Relaxed structures: Sr2HfTiO6

In Sr2HfTiO6, a fraction x of the Sr atoms was replaced by Mg. Every composition used one cell of 10 atoms with 2 of these sites, and the atoms and the lattice relaxed.

Sr2HfTiO6 (P4/mmm), unstable to distortion according to a learned potential, relaxed in RPBE (SIESTA):
{"group": "P4/mmm", "cell": {"a": 5.749, "c": 4.098}, "sites": [["Hf", "1a", 0, 0, 0], ["O", "1b", 0, 0, 0.5], ["O", "1d", 0.5, 0.5, 0.5], ["O", "4j", 0.2567, 0.2567, 0], ["Sr", "2e", 0, 0.5, 0.5], ["Ti", "1c", 0.5, 0.5, 0]]}

SrMgHfTiO6 (Pmmm), unstable to distortion according to a learned potential, relaxed in PBEsol (VASP):
{"group": "Pmmm", "cell": {"a": 3.981, "b": 5.579, "c": 5.596}, "sites": [["Hf", "1g", 0, 0.5, 0.5], ["Mg", "1d", 0.5, 0, 0.5], ["O", "1b", 0.5, 0, 0], ["O", "1h", 0.5, 0.5, 0.5], ["O", "4u", 0, 0.2407, 0.2457], ["Sr", "1f", 0.5, 0.5, 0], ["Ti", "1a", 0, 0, 0]]}

SrMgHfTiO6 (Pmmm), unstable to distortion according to a learned potential, relaxed in RPBE (SIESTA):
{"group": "Pmmm", "cell": {"a": 4.052, "b": 5.678, "c": 5.695}, "sites": [["Hf", "1g", 0, 0.5, 0.5], ["Mg", "1d", 0.5, 0, 0.5], ["O", "1b", 0.5, 0, 0], ["O", "1h", 0.5, 0.5, 0.5], ["O", "4u", 0, 0.2402, 0.246], ["Sr", "1f", 0.5, 0.5, 0], ["Ti", "1a", 0, 0, 0]]}

Mg2HfTiO6 (P4/mmm), unstable to distortion according to a learned potential, relaxed in RPBE (SIESTA):
{"group": "P4/mmm", "cell": {"a": 5.619, "c": 4.012}, "sites": [["Hf", "1a", 0, 0, 0], ["Mg", "2e", 0, 0.5, 0.5], ["O", "1b", 0, 0, 0.5], ["O", "1d", 0.5, 0.5, 0.5], ["O", "4j", 0.2571, 0.2571, 0], ["Ti", "1c", 0.5, 0.5, 0]]}
